Relaxed structures: Ba3As2O8

In Ba3As2O8, every As atom was replaced by Sb or Bi. Each began in the structure of Ba3As2O8, and the atoms and the lattice relaxed within its symmetry.

Ba3Sb2O8 (R-3m), relaxed in r2SCAN:
{"group": "R-3m", "cell": {"a": 6.069, "c": 21.453}, "sites": [["Ba", "3a", 0, 0, 0], ["Ba", "6c", 0, 0, 0.2004], ["O", "6c", 0, 0, 0.3186], ["O", "18h", 0.0042, 0.5021, 0.7684], ["Sb", "6c", 0, 0, 0.4059]]}

Ba3Sb2O8 (R-3m), relaxed in PBEsol:
{"group": "R-3m", "cell": {"a": 6.029, "c": 21.287}, "sites": [["Ba", "3a", 0, 0, 0], ["Ba", "6c", 0, 0, 0.2003], ["O", "6c", 0, 0, 0.3176], ["O", "18h", 0.0081, 0.5041, 0.7686], ["Sb", "6c", 0, 0, 0.4059]]}

Ba3Sb2O8 (R-3m), relaxed in r2SCAN+D3(BJ):
{"group": "R-3m", "cell": {"a": 6.034, "c": 21.422}, "sites": [["Ba", "3a", 0, 0, 0], ["Ba", "6c", 0, 0, 0.2004], ["O", "6c", 0, 0, 0.3185], ["O", "18h", 0.0054, 0.5027, 0.7685], ["Sb", "6c", 0, 0, 0.4058]]}

Ba3Bi2O8 (R-3m), unstable to distortion according to a learned potential, relaxed in PBEsol:
{"group": "R-3m", "cell": {"a": 6.177, "c": 21.466}, "sites": [["Ba", "3a", 0, 0, 0], ["Ba", "6c", 0, 0, 0.1987], ["Bi", "6c", 0, 0, 0.406], ["O", "6c", 0, 0, 0.3133], ["O", "18h", 0.021, 0.5105, 0.7693]]}

Ba3Bi2O8 (R-3m), unstable to distortion according to a learned potential, relaxed in r2SCAN+D3(BJ):
{"group": "R-3m", "cell": {"a": 6.175, "c": 21.646}, "sites": [["Ba", "3a", 0, 0, 0], ["Ba", "6c", 0, 0, 0.1991], ["Bi", "6c", 0, 0, 0.406], ["O", "6c", 0, 0, 0.3143], ["O", "18h", 0.0189, 0.5094, 0.7693]]}

Ba3Sb2O8 (R-3m), held on the lattice of Ba3As2O8, relaxed in r2SCAN:
{"group": "R-3m", "cell": {"a": 5.783, "c": 21.292}, "sites": [["Ba", "3a", 0, 0, 0], ["Ba", "6c", 0, 0, 0.2011], ["O", "6c", 0, 0, 0.318], ["O", "18h", 0.0142, 0.5071, 0.7692], ["Sb", "6c", 0, 0, 0.4055]]}

Ba3Sb2O8 (R-3m), held on the lattice of Ba3As2O8, relaxed in PBEsol:
{"group": "R-3m", "cell": {"a": 5.743, "c": 21.132}, "sites": [["Ba", "3a", 0, 0, 0], ["Ba", "6c", 0, 0, 0.2012], ["O", "6c", 0, 0, 0.3171], ["O", "18h", 0.0182, 0.5091, 0.7696], ["Sb", "6c", 0, 0, 0.4056]]}

Ba3Sb2O8 (R-3m), held on the lattice of Ba3As2O8, relaxed in r2SCAN+D3(BJ):
{"group": "R-3m", "cell": {"a": 5.755, "c": 21.228}, "sites": [["Ba", "3a", 0, 0, 0], ["Ba", "6c", 0, 0, 0.2011], ["O", "6c", 0, 0, 0.3178], ["O", "18h", 0.0152, 0.5076, 0.7693], ["Sb", "6c", 0, 0, 0.4054]]}
